Relaxed structures: ZnAl4HfN6

The amount of O in ZnAl4HfN6 was varied, by putting it in place of one N atom (site 3 of 4) in cells of 36 and 12 atoms. In each cell the atoms and the lattice relaxed.

O substituting for N (site 3 of 4) in ZnAl4HfN6 (Cm), 5.56% O, relaxed in PBEsol (VASP):
36
Lattice="2.8123 4.8234 -5.0339 2.8123 -4.8234 -5.0339 -5.5982 0 -5.0195" pbc="T T T"
Al -0.911 -1.624 -12.56
Hf 1.889 0 -12.587
Al -0.911 1.624 -12.56
Al -1.915 -3.104 -9.996
Al 0.926 -1.67 -10.03
Zn -1.607 0 -10.01
Zn 3.818 0 -10.011
Al 0.926 1.67 -10.03
Al -1.915 3.104 -9.996
N 1.746 0 -9.558
N -0.836 -1.717 -9.381
N -0.836 1.717 -9.381
Al 1.871 -3.186 -7.509
Al -0.9 -1.611 -7.516
Hf 1.907 0 -7.525
Al -0.9 1.611 -7.516
Al 1.871 3.186 -7.509
Hf -3.705 0 -7.079
N -1.688 0 -7.009
N 3.882 0 -7.011
N -1.913 -3.107 -6.908
N 3.642 -3.043 -6.879
N 3.642 3.043 -6.879
N -1.913 3.107 -6.908
N 0.898 -1.668 -6.839
N 0.898 1.668 -6.839
Al 0.891 -1.643 -4.915
Zn -1.74 0 -4.935
Al 0.891 1.643 -4.915
N -3.864 0 -4.671
N 1.925 -3.089 -4.364
N 1.925 3.089 -4.364
N -0.877 -1.727 -4.345
O 1.605 0 -4.32
N -0.877 1.727 -4.345
N -1.766 0 -2.003
